Relaxed structures: Zr2SSe2Te

In Zr2SSe2Te, one Se atom in 12 (site 4 of 4) was replaced by P, As or Bi. All runs used one cell of 36 atoms, in which the atoms and the lattice relaxed.

P substituting for Se (site 4 of 4) in Zr2SSe2Te (P3m1), 1 in 12, relaxed in r2SCAN+D3(BJ):
{"group": "P31m", "cell": {"a": 6.473, "c": 26.038}, "sites": [["P", "1a", 0, 0, 0.8415], ["S", "1a", 0, 0, 0.311], ["S", "2b", "1/3", "2/3", 0.311], ["S", "3c", 0, 0.3299, 0.0574], ["Se", "1a", 0, 0, 0.4329], ["Se", "1a", 0, 0, 0.9325], ["Se", "2b", "1/3", "2/3", 0.4328], ["Se", "2b", "1/3", "2/3", 0.8128], ["Se", "2b", "1/3", "2/3", 0.9452], ["Se", "3c", 0, 0.3311, 0.6964], ["Te", "3c", 0, 0.3345, 0.5602], ["Te", "3c", 0, 0.3354, 0.1869], ["Zr", "1a", 0, 0, 0.1114], ["Zr", "1a", 0, 0, 0.6349], ["Zr", "2b", "1/3", "2/3", 0.1101], ["Zr", "2b", "1/3", "2/3", 0.6357], ["Zr", "3c", 0, 0.3334, 0.3672], ["Zr", "3c", 0, 0.3678, 0.8788]]}

P substituting for Se (site 4 of 4) in Zr2SSe2Te (P3m1), 1 in 12, relaxed in PBE+D3(BJ):
{"group": "P31m", "cell": {"a": 6.419, "c": 25.083}, "sites": [["P", "1a", 0, 0, 0.8393], ["S", "1a", 0, 0, 0.3081], ["S", "2b", "1/3", "2/3", 0.3082], ["S", "3c", 0, 0.3282, 0.0561], ["Se", "1a", 0, 0, 0.4349], ["Se", "1a", 0, 0, 0.9357], ["Se", "2b", "1/3", "2/3", 0.4349], ["Se", "2b", "1/3", "2/3", 0.8106], ["Se", "2b", "1/3", "2/3", 0.949], ["Se", "3c", 0, 0.3306, 0.6983], ["Te", "3c", 0, 0.3345, 0.5557], ["Te", "3c", 0, 0.3362, 0.1909], ["Zr", "1a", 0, 0, 0.1124], ["Zr", "1a", 0, 0, 0.6343], ["Zr", "2b", "1/3", "2/3", 0.1104], ["Zr", "2b", "1/3", "2/3", 0.6347], ["Zr", "3c", 0, 0.3333, 0.3662], ["Zr", "3c", 0, 0.3672, 0.8795]]}

As substituting for Se (site 4 of 4) in Zr2SSe2Te (P3m1), 1 in 12, relaxed in r2SCAN+D3(BJ):
{"group": "P31m", "cell": {"a": 6.482, "c": 25.977}, "sites": [["As", "1a", 0, 0, 0.8334], ["S", "1a", 0, 0, 0.3114], ["S", "2b", "1/3", "2/3", 0.3114], ["S", "3c", 0, 0.33, 0.0575], ["Se", "1a", 0, 0, 0.4334], ["Se", "1a", 0, 0, 0.9299], ["Se", "2b", "1/3", "2/3", 0.4334], ["Se", "2b", "1/3", "2/3", 0.8126], ["Se", "2b", "1/3", "2/3", 0.9454], ["Se", "3c", 0, 0.3304, 0.697], ["Te", "3c", 0, 0.335, 0.5606], ["Te", "3c", 0, 0.3352, 0.1872], ["Zr", "1a", 0, 0, 0.1115], ["Zr", "1a", 0, 0, 0.6351], ["Zr", "2b", "1/3", "2/3", 0.1103], ["Zr", "2b", "1/3", "2/3", 0.6362], ["Zr", "3c", 0, 0.3334, 0.3677], ["Zr", "3c", 0, 0.37, 0.8788]]}

As substituting for Se (site 4 of 4) in Zr2SSe2Te (P3m1), 1 in 12, relaxed in PBE+D3(BJ):
{"group": "P31m", "cell": {"a": 6.425, "c": 25.033}, "sites": [["As", "1a", 0, 0, 0.8298], ["S", "1a", 0, 0, 0.3085], ["S", "2b", "1/3", "2/3", 0.3086], ["S", "3c", 0, 0.328, 0.056], ["Se", "1a", 0, 0, 0.4355], ["Se", "1a", 0, 0, 0.9326], ["Se", "2b", "1/3", "2/3", 0.4355], ["Se", "2b", "1/3", "2/3", 0.8101], ["Se", "2b", "1/3", "2/3", 0.9489], ["Se", "3c", 0, 0.33, 0.6995], ["Te", "3c", 0, 0.3346, 0.5567], ["Te", "3c", 0, 0.3364, 0.1911], ["Zr", "1a", 0, 0, 0.1124], ["Zr", "1a", 0, 0, 0.6351], ["Zr", "2b", "1/3", "2/3", 0.1105], ["Zr", "2b", "1/3", "2/3", 0.6357], ["Zr", "3c", 0, 0.3334, 0.3667], ["Zr", "3c", 0, 0.3688, 0.8792]]}

Bi substituting for Se (site 4 of 4) in Zr2SSe2Te (P3m1), 1 in 12, relaxed in r2SCAN+D3(BJ):
{"group": "P31m", "cell": {"a": 6.494, "c": 25.868}, "sites": [["Bi", "1a", 0, 0, 0.8097], ["S", "1a", 0, 0, 0.3128], ["S", "2b", "1/3", "2/3", 0.3128], ["S", "3c", 0, 0.3301, 0.0584], ["Se", "1a", 0, 0, 0.4352], ["Se", "1a", 0, 0, 0.9223], ["Se", "2b", "1/3", "2/3", 0.4351], ["Se", "2b", "1/3", "2/3", 0.8122], ["Se", "2b", "1/3", "2/3", 0.9456], ["Se", "3c", 0, 0.3272, 0.6984], ["Te", "3c", 0, 0.3352, 0.1884], ["Te", "3c", 0, 0.3374, 0.5616], ["Zr", "1a", 0, 0, 0.1124], ["Zr", "1a", 0, 0, 0.6343], ["Zr", "2b", "1/3", "2/3", 0.1114], ["Zr", "2b", "1/3", "2/3", 0.6377], ["Zr", "3c", 0, 0.3334, 0.3691], ["Zr", "3c", 0, 0.3728, 0.8786]]}

Bi substituting for Se (site 4 of 4) in Zr2SSe2Te (P3m1), 1 in 12, relaxed in PBE+D3(BJ):
{"group": "P31m", "cell": {"a": 6.422, "c": 25.126}, "sites": [["Bi", "1a", 0, 0, 0.8042], ["S", "1a", 0, 0, 0.3102], ["S", "2b", "1/3", "2/3", 0.3103], ["S", "3c", 0, 0.3288, 0.0571], ["Se", "1a", 0, 0, 0.437], ["Se", "1a", 0, 0, 0.9276], ["Se", "2b", "1/3", "2/3", 0.4369], ["Se", "2b", "1/3", "2/3", 0.811], ["Se", "2b", "1/3", "2/3", 0.9492], ["Se", "3c", 0, 0.3243, 0.6997], ["Te", "3c", 0, 0.336, 0.1919], ["Te", "3c", 0, 0.3396, 0.5576], ["Zr", "1a", 0, 0, 0.113], ["Zr", "1a", 0, 0, 0.6317], ["Zr", "2b", "1/3", "2/3", 0.1116], ["Zr", "2b", "1/3", "2/3", 0.6372], ["Zr", "3c", 0, 0.3333, 0.3683], ["Zr", "3c", 0, 0.3686, 0.8799]]}
